Relaxed structures: LaTaO4

Biaxial strain was applied to LaTaO4 in the (001) plane. Positive strain is tensile. The atoms and the rest of the lattice relaxed, so that the only stress is the imposed one.

LaTaO4 (Cmc21), +0.5% biaxial strain in the (001) plane, relaxed in LDA (Quantum ESPRESSO):
{"group": "Cmc2_1", "cell": {"a": 3.942, "b": 14.545, "c": 5.527}, "sites": [["La", "4a", 0, 0.1716, 0.1698], ["O", "4a", 0, 0.0877, 0.7462], ["O", "4a", 0, 0.3002, 0.4258], ["O", "4a", 0, 0.3338, 0.9462], ["O", "4a", 0, 0.4681, 0.5614], ["Ta", "4a", 0, 0.4138, 0.2174]]}

LaTaO4 (Cmc21), +1% biaxial strain in the (001) plane, relaxed in LDA (Quantum ESPRESSO):
{"group": "Cmc2_1", "cell": {"a": 3.962, "b": 14.618, "c": 5.5}, "sites": [["La", "4a", 0, 0.1724, 0.1712], ["O", "4a", 0, 0.0886, 0.744], ["O", "4a", 0, 0.3008, 0.4275], ["O", "4a", 0, 0.3331, 0.946], ["O", "4a", 0, 0.4689, 0.5603], ["Ta", "4a", 0, 0.4137, 0.2176]]}

LaTaO4 (Cmc21), +1.5% biaxial strain in the (001) plane, relaxed in LDA (Quantum ESPRESSO):
{"group": "Cmc2_1", "cell": {"a": 3.981, "b": 14.69, "c": 5.474}, "sites": [["La", "4a", 0, 0.1733, 0.1725], ["O", "4a", 0, 0.0895, 0.742], ["O", "4a", 0, 0.3013, 0.4291], ["O", "4a", 0, 0.3325, 0.946], ["O", "4a", 0, 0.4697, 0.5592], ["Ta", "4a", 0, 0.4136, 0.2178]]}

LaTaO4 (Cmc21), +1.5% biaxial strain in the (001) plane, other dimensions held, relaxed in LDA (Quantum ESPRESSO):
{"group": "Cmc2_1", "cell": {"a": 3.981, "b": 14.69, "c": 5.557}, "sites": [["La", "4a", 0, 0.174, 0.1692], ["O", "4a", 0, 0.0892, 0.7471], ["O", "4a", 0, 0.3013, 0.4275], ["O", "4a", 0, 0.3336, 0.9482], ["O", "4a", 0, 0.4704, 0.5567], ["Ta", "4a", 0, 0.414, 0.2179]]}
